Computed properties of AgZn2 (I4/mcm)

This crystal was modelled from AgIn2 (I4/mcm) by replacing In by Zn.

Structure relaxed by PBEsol in a DFT program. Relaxed separately: the machine-learned potential SevenNet-0 and r2SCAN.

Computing times, on virtual CPUs of a shared Intel Xeon (Granite Rapids) server
Method | k-points | One run
PBEsol | 8×8×8 | 46 s on 1 CPU
r2SCAN | 8×8×8 | 1.8 min on 1 CPU
SevenNet-0 | n/a | under 1 s on 1 CPU
One run is the wall time to compute the 6-atom cell from scratch, at fixed geometry with those k-points, plus any analysis of its bands, orbitals and charges, which differs between methods.

A machine-learned potential finds that this structure, once disturbed, distorts and gains at least 144 meV per atom. The density of states is a broadened average over interpolated bands, and can be 20% or more from the value at the Fermi level itself.

data_AgZn2
_symmetry_space_group_name_H-M 'I4/mcm'
_symmetry_Int_Tables_number 140
_cell_length_a 6.074
_cell_length_b 6.074
_cell_length_c 5.357
_cell_angle_alpha 90
_cell_angle_beta 90
_cell_angle_gamma 90
loop_
_atom_site_label
_atom_site_fract_x
_atom_site_fract_y
_atom_site_fract_z
Ag1 0 0 0.25
Zn1 0.3512 0.1488 0

Property | Method and value
Formation energy (eV/atom) | PBEsol gives 0.125, SevenNet-0 gives 0.032, r2SCAN gives 0.160
Volume per atom (Å³) | PBEsol gives 16.47, SevenNet-0 gives 17.26, r2SCAN gives 16.85
Density of states at E_F (states/eV per atom) | PBEsol gives 0.29, r2SCAN gives 0.27
Highest phonon at Γ (cm⁻¹) | PBEsol gives 244, SevenNet-0 gives 208

It has no band gap in PBEsol.

At 0 K, PBEsol finds it unstable, with imaginary vibration at the zone centre (down to 34i cm⁻¹). In PBEsol it is unstable against its elements.